Hexagonal Hf3Zr3FeSn2 from first principles

This crystal was derived from Zr6FeSn2 (P-62m) by replacing 50% of the Zr by Hf in an ordered pattern.

How was it computed?
The geometry is from r2SCAN (our DFT code, 500 eV cutoff) under symmetry constraints. Values from the hybrid HSE06 (our DFT code), PBEsol (our DFT code) and the machine-learned potential PET-OMat-S follow a separate relaxation.

Computing times, on virtual CPUs of a shared AMD EPYC server
Method | k-points | One run
r2SCAN (our DFT code) | 5×5×10 | 2.1 min on 1 CPU
r2SCAN (VASP) | 5×5×10 | not given
PBEsol (our DFT code) | 5×5×10 | 69 s on 1 CPU
r2SCAN+rVV10 (our DFT code) | 5×5×10 | 1.7 min on 1 CPU
HSE06 (our DFT code) | 5×5×10 | 1.9 min on 8 CPUs
PET-OMat-S | n/a | under 1 s on 1 CPU
One run is the wall time to compute the 9-atom cell from scratch, at fixed geometry with those k-points, plus any analysis of its bands, orbitals and charges, which differs between methods.

The properties listed below are for a state with no moment on Fe. HSE06 tends to make a metal's bands too wide and its moments too large, so a GGA is often nearer to measurement. The density of states is a broadened average over interpolated bands, and can be 20% or more from the value at the Fermi level itself.

Where are the atoms?
data_Hf3Zr3FeSn2
_symmetry_space_group_name_H-M 'P-62m'
_symmetry_Int_Tables_number 189
_cell_length_a 8.024
_cell_length_b 8.024
_cell_length_c 3.386
_cell_angle_alpha 90
_cell_angle_beta 90
_cell_angle_gamma 120
loop_
_atom_site_label
_atom_site_fract_x
_atom_site_fract_y
_atom_site_fract_z
Fe1 0 0 0
Hf1 0 0.6119 0
Zr1 0 0.2422 0.5
Sn1 0.3333 0.6667 0.5

What does the calculation predict?
Property | r2SCAN | HSE06 | PBEsol | PET-OMat-S
Formation energy (eV/atom) | −0.309 | −0.238 | −0.391 | −0.355
Volume per atom (Å³) | 20.98 | 20.97 | 20.41 | 21.08
Bulk modulus (GPa) | n/a | n/a | n/a | 109
Density of states within 0.4 eV of E_F (states/eV per atom) | 0.87 | 0.64 | 0.94 | n/a

It has no band gap in r2SCAN. It has none in HSE06 either.

What is known of its stability?
At 0 K, PET-OMat-S finds no imaginary vibration in a supercell of 36 atoms. Its r2SCAN energy of mixing from Zr6FeSn2 and Hf6FeSn2 in the P-62m structure is +36 meV/atom.